Relaxed structures: ZnS

The amount of P in ZnS was varied, by putting it in place of one S atom (site 4 of 4) in cells of 48 and 16 atoms. In each cell the atoms and the lattice relaxed.

P substituting for S (site 4 of 4) in ZnS (P63mc), 4.17% P, relaxed in r2SCAN (VASP):
{"group": "P31m", "cell": {"a": 6.586, "c": 24.999}, "sites": [["P", "1a", 0, 0, 0.3424], ["S", "1a", 0, 0, 0.719], ["S", "1a", 0, 0, 0.9685], ["S", "2b", "1/3", "2/3", 0.3437], ["S", "2b", "1/3", "2/3", 0.7189], ["S", "2b", "1/3", "2/3", 0.9686], ["S", "3c", 0, 0.3329, 0.0929], ["S", "3c", 0, 0.3331, 0.5942], ["S", "3c", 0, 0.6649, 0.4694], ["S", "3c", 0, 0.6658, 0.2172], ["S", "3c", 0, 0.6666, 0.844], ["Zn", "1a", 0, 0, 0.2507], ["Zn", "1a", 0, 0, 0.6257], ["Zn", "1a", 0, 0, 0.8754], ["Zn", "2b", "1/3", "2/3", 0.2492], ["Zn", "2b", "1/3", "2/3", 0.6256], ["Zn", "2b", "1/3", "2/3", 0.8755], ["Zn", "3c", 0, 0.332, 0.5008], ["Zn", "3c", 0, 0.3332, 0.9999], ["Zn", "3c", 0, 0.6661, 0.1241], ["Zn", "3c", 0, 0.6666, 0.7506], ["Zn", "3c", 0, 0.6723, 0.3757]]}

P substituting for S (site 4 of 4) in ZnS (P63mc), 4.17% P, relaxed in PBE (GPAW):
{"group": "P31m", "cell": {"a": 6.653, "c": 25.231}, "sites": [["P", "1a", 0, 0, 0.3427], ["S", "1a", 0, 0, 0.719], ["S", "1a", 0, 0, 0.9682], ["S", "2b", "1/3", "2/3", 0.344], ["S", "2b", "1/3", "2/3", 0.7188], ["S", "2b", "1/3", "2/3", 0.9684], ["S", "3c", 0, 0.3327, 0.0929], ["S", "3c", 0, 0.333, 0.5943], ["S", "3c", 0, 0.6648, 0.4696], ["S", "3c", 0, 0.6657, 0.2175], ["S", "3c", 0, 0.6666, 0.8437], ["Zn", "1a", 0, 0, 0.2509], ["Zn", "1a", 0, 0, 0.6257], ["Zn", "1a", 0, 0, 0.875], ["Zn", "2b", "1/3", "2/3", 0.2495], ["Zn", "2b", "1/3", "2/3", 0.6254], ["Zn", "2b", "1/3", "2/3", 0.8751], ["Zn", "3c", 0, 0.3316, 0.5009], ["Zn", "3c", 0, 0.3332, 0.9997], ["Zn", "3c", 0, 0.6658, 0.1243], ["Zn", "3c", 0, 0.6665, 0.7503], ["Zn", "3c", 0, 0.6724, 0.3759]]}

P substituting for S (site 4 of 4) in ZnS (P63mc), 12.5% P, relaxed in r2SCAN (VASP):
16
Lattice="3.7852 0 0 -1.8926 3.2781 0 0 0 25.2265" pbc="T T T"
S 0 0 2.297
Zn 0 2.185 3.099
S 0 2.185 5.417
Zn 1.893 1.093 6.269
P 1.893 1.093 8.607
Zn 0 2.185 9.568
S 0 2.185 11.895
Zn 0 0 12.698
S 0 0 15.024
Zn 1.893 1.093 15.82
S 1.893 1.093 18.146
Zn 0 2.185 18.948
S 0 2.185 21.277
Zn 1.893 1.093 22.076
S 1.893 1.093 24.401
Zn 0 0 25.2

P substituting for S (site 4 of 4) in ZnS (P63mc), 12.5% P, relaxed in PBE (GPAW):
16
Lattice="3.8237 0 0 -1.9119 3.3114 0 0 0 25.4624" pbc="T T T"
S 0 0 2.32
Zn 0 2.208 3.126
S 0 2.208 5.468
Zn 1.912 1.104 6.324
P 1.912 1.104 8.683
Zn 0 2.208 9.654
S 0 2.208 12.007
Zn 0 0 12.816
S 0 0 15.167
Zn 1.912 1.104 15.969
S 1.912 1.104 18.319
Zn 0 2.208 19.126
S 0 2.208 21.479
Zn 1.912 1.104 22.283
S 1.912 1.104 24.631
Zn 0 0 25.435
